InAl2BAs4 (Amm2)

This crystal was modelled from InAl2BP4 (Amm2; itself made from AlP by substitution) by replacing P by As.

Method
The geometry is from r2SCAN (our DFT code, 500 eV cutoff) under symmetry constraints. Single-point runs followed with the hybrid HSE06 (our DFT code). Values from PBEsol (our DFT code) follow a separate relaxation.

Computing times, on virtual CPUs of a shared AMD EPYC server
Method | k-points | One run
r2SCAN (our DFT code) | 9×6×6 | 1.8 min on 1 CPU
PBEsol (our DFT code) | 9×6×6 | 55 s on 1 CPU
LAK (VASP) | 9×6×6 | not given
HSE06 (our DFT code) | 9×6×6 | 77 s on 8 CPUs
HISS+SOC (our DFT code) | 5×3×3 | 3.8 min on 4 CPUs
One run is the wall time to compute the 8-atom cell from scratch, at fixed geometry with those k-points, plus any analysis of its bands, orbitals and charges, which differs between methods.

For the thermal conductivity, force constants were fitted to randomly displaced supercells, with k-meshes of their own, for the phonons' Boltzmann equation with three-phonon, four-phonon and isotope scattering. The crystal is perfect, ordered and at its 0 K volume, and conduction and scattering by electrons are left out. With r2SCAN or PBEsol, half of about 90 measured crystals came within a fifth and nine in ten within a factor of 2, not counting the softest and most anharmonic, for which no value is given. A random alloy can conduct several times less than an ordered one, and tens of times less if its masses differ widely. A learned potential lacks long-range dipole forces, and is typically 10 to 25% from DFT.

Structure
Orthorhombic, Amm2 (No. 38), with a = 3.936 Å, b = 7.954 Å, c = 11.173 Å
B 2a (0, 0, 0.9970)
Al 4e (1/2, 0.253, 0.2513)
As 2b (1/2, 0, 0.1101), 4d (0, 0.284, 0.3812), 2b (1/2, 0, 0.6342)
In 2a (0, 0, 0.4937)

Properties
Property | r2SCAN | HSE06 | PBEsol
Band gap (eV) | 0.31 | 0.64 | 0.08
Formation energy (eV/atom) | −0.221 | n/a | −0.070
Volume per atom (Å³) | 21.86 | n/a | 21.63
Mean lattice thermal conductivity at 300 K (W/(m K)) | 14.5 | n/a | n/a

In r2SCAN the gap is direct; the valence edge is mainly As p; the conduction edge is mainly B s, As p and As s. The tight-binding model GFN1-xTB has no result, as it failed a test of convergence.

Stability
At 0 K, r2SCAN finds no imaginary vibration at the zone centre.